Relaxed structures: BC2V6

Biaxial strain was applied to BC2V6 in the (0001) plane. Positive strain is tensile. The atoms and the rest of the lattice relaxed, so that the only stress is the imposed one.

BC2V6 (R-3), -1% biaxial strain in the (0001) plane, relaxed in r2SCAN (VASP):
{"group": "R-3", "cell": {"a": 4.968, "c": 13.658}, "sites": [["B", "3a", 0, 0, 0], ["C", "6c", 0, 0, 0.3333], ["V", "18f", 0.0001, 0.3398, 0.9135]]}

BC2V6 (R-3), -1% biaxial strain in the (0001) plane, relaxed in PBEsol (GPAW):
{"group": "R-3", "cell": {"a": 4.944, "c": 13.612}, "sites": [["B", "3a", 0, 0, 0], ["C", "6c", 0, 0, 0.3333], ["V", "18f", 0.0001, 0.3401, 0.9135]]}

BC2V6 (R-3), -0.5% biaxial strain in the (0001) plane, relaxed in r2SCAN (VASP):
{"group": "R-3", "cell": {"a": 4.993, "c": 13.63}, "sites": [["B", "3a", 0, 0, 0], ["C", "6c", 0, 0, 0.3333], ["V", "18f", 0.0001, 0.6601, 0.9136]]}

BC2V6 (R-3), -0.5% biaxial strain in the (0001) plane, relaxed in PBEsol (GPAW):
{"group": "R-3", "cell": {"a": 4.969, "c": 13.58}, "sites": [["B", "3a", 0, 0, 0], ["C", "6c", 0, 0, 0.3333], ["V", "18f", 0.0001, 0.3403, 0.9136]]}

BC2V6 (R-3), +0.5% biaxial strain in the (0001) plane, relaxed in r2SCAN (VASP):
{"group": "R-3", "cell": {"a": 5.043, "c": 13.573}, "sites": [["B", "3a", 0, 0, 0], ["C", "6c", 0, 0, 0.3333], ["V", "18f", 0.0001, 0.3402, 0.9139]]}

BC2V6 (R-3), +0.5% biaxial strain in the (0001) plane, relaxed in PBEsol (GPAW):
{"group": "R-3", "cell": {"a": 5.019, "c": 13.518}, "sites": [["B", "3a", 0, 0, 0], ["C", "6c", 0, 0, 0.3333], ["V", "18f", 0.0001, 0.3406, 0.914]]}

BC2V6 (R-3), +1% biaxial strain in the (0001) plane, relaxed in r2SCAN (VASP):
{"group": "R-3", "cell": {"a": 5.068, "c": 13.546}, "sites": [["B", "3a", 0, 0, 0], ["C", "6c", 0, 0, 0.3333], ["V", "18f", 0.0001, 0.3404, 0.914]]}

BC2V6 (R-3), +1% biaxial strain in the (0001) plane, relaxed in PBEsol (GPAW):
{"group": "R-3", "cell": {"a": 5.044, "c": 13.487}, "sites": [["B", "3a", 0, 0, 0], ["C", "6c", 0, 0, 0.3333], ["V", "18f", 0, 0.3407, 0.9141]]}

BC2V6 (R-3), +1% biaxial strain in the (0001) plane, other dimensions held, relaxed in r2SCAN (VASP):
{"group": "R-3", "cell": {"a": 5.068, "c": 13.601}, "sites": [["B", "3a", 0, 0, 0], ["C", "6c", 0, 0, 0.3333], ["V", "18f", 0.0001, 0.3404, 0.9142]]}

BC2V6 (R-3), +1% biaxial strain in the (0001) plane, other dimensions held, relaxed in PBEsol (GPAW):
{"group": "R-3", "cell": {"a": 5.044, "c": 13.549}, "sites": [["B", "3a", 0, 0, 0], ["C", "6c", 0, 0, 0.3333], ["V", "18f", 0, 0.3407, 0.9143]]}
